Crystal record: Ti2AgAl3 (P63/mmc)

This crystal was derived from Ti2PtAl3 (P63/mmc) by replacing Pt by Ag.

How was it computed?
The geometry is from r2SCAN (VASP, 450 eV cutoff) under symmetry constraints. Single-point runs followed with the hybrid HSE06 (VASP) and optB86b-vdW+SOC (VASP). Values from PBEsol (VASP) follow a separate relaxation.

Computing times, on virtual CPUs of a shared Intel Xeon server
Method | k-points | One run
r2SCAN (VASP) | 7×7×4 | not given
r2SCAN (GPAW) | 7×7×4 | 5.1 min on 8 CPUs
PBEsol (VASP) | 7×7×4 | not given
optB86b-vdW+SOC (VASP) | 7×7×4 | not given
SCAN (VASP) | 7×7×4 | not given
HSE06 (VASP) | 6×6×4 | not given
PBEsol+DMFT (w2dynamics) | 8×8×4 | not given
One run is the wall time to compute the 12-atom cell from scratch, at fixed geometry with those k-points, plus any analysis of its bands, orbitals and charges, which differs between methods. HSE06 (VASP) takes its exact exchange from every second k-point along each axis. DMFT's k-points and times are for primitive cells, which can have fewer atoms, and one run covers its bands and all the iterations of its loop.

r2SCAN tends to overstate a metal's moments. HSE06 tends to make a metal's bands too wide and its moments too large, so a GGA is often nearer to measurement. The density of states is a broadened average over interpolated bands, and can be 20% or more from the value at the Fermi level itself. The spins were started parallel, and another order may lie lower.

Where are the atoms?
data_Ti2AgAl3
_symmetry_space_group_name_H-M 'P63/mmc'
_symmetry_Int_Tables_number 194
_cell_length_a 5.244
_cell_length_b 5.244
_cell_length_c 8.144
_cell_angle_alpha 90
_cell_angle_beta 90
_cell_angle_gamma 120
loop_
_atom_site_label
_atom_site_fract_x
_atom_site_fract_y
_atom_site_fract_z
Al1 0.3452 0.1726 0.25
Ti1 0.3333 0.6667 0.0736
Ag1 0 0 0

What is known of its stability?
At 0 K, the machine-learned potential PET-OMat-S finds no imaginary vibration in a supercell of 48 atoms.

What does the calculation predict?
Property | r2SCAN | HSE06 | PBEsol | optB86b-vdW+SOC
Formation energy (eV/atom) | −0.348 | n/a | −0.306 | n/a
Spin moment per atom (μB) | 0.29 | 0.30 | 0.14 | 0.15
Volume per atom (Å³) | 16.17 | n/a | 15.89 | n/a
Density of states within 0.4 eV of E_F (states/eV per atom) | 0.54 | 0.35 | 0.82 | 0.83

It has no band gap in r2SCAN, and the states at the Fermi level are mainly Ti d. It has none in HSE06 either. The force field EAM disagrees on the volume per atom, giving 17.51 Å³. Dynamical mean-field theory (PBEsol+DMFT in w2dynamics; U = 3.7 eV and J = 0.57 eV on Ti d) describes the paramagnet at 600 K. Such results depend on U and J. The paramagnet is a Fermi liquid. It has a mass enhancement of 1.3 and no large unscreened d moment.